Relaxed structures: HfZrO4

Films of HfZrO4 with (010) faces were cut to different thicknesses. Each has the bulk's composition, and bare surfaces. Indices refer to the conventional cell of the ordered crystal (Pmmn). On the tetragonal axes of the simpler crystal in which Zr and Hf aren't told apart, (010) is of the type {100}. The in-plane lattice was held at the bulk's, and all atoms relaxed.

The (010) surface of HfZrO4 (Pmmn), 8.9 Å film, relaxed in PBEsol (VASP):
30
Lattice="10.3008 0 0 0 3.5688 0 0 0 20.1466" pbc="T T F"
O 2.488 0 6.428
O 7.671 0 6.442
O 0.06 0 6.516
O 5.207 0 6.463
Hf 1.36 1.784 6.743
Zr 6.531 1.784 6.71
Zr 3.903 0 8.06
Hf 9.056 0 8.091
O 0.097 1.784 8.293
O 2.691 1.784 8.267
O 5.252 1.784 8.265
O 7.878 1.784 8.27
O 2.048 0 10.073
O 4.652 0 10.073
O 7.222 0 10.073
O 9.793 0 10.073
Hf 1.137 1.784 10.073
Zr 6.29 1.784 10.073
O 0.097 1.784 11.854
O 2.691 1.784 11.88
O 5.252 1.784 11.882
O 7.878 1.784 11.877
Zr 3.903 0 12.086
Hf 9.056 0 12.055
Hf 1.36 1.784 13.403
Zr 6.531 1.784 13.437
O 0.06 0 13.63
O 2.488 0 13.719
O 5.207 0 13.683
O 7.671 0 13.705
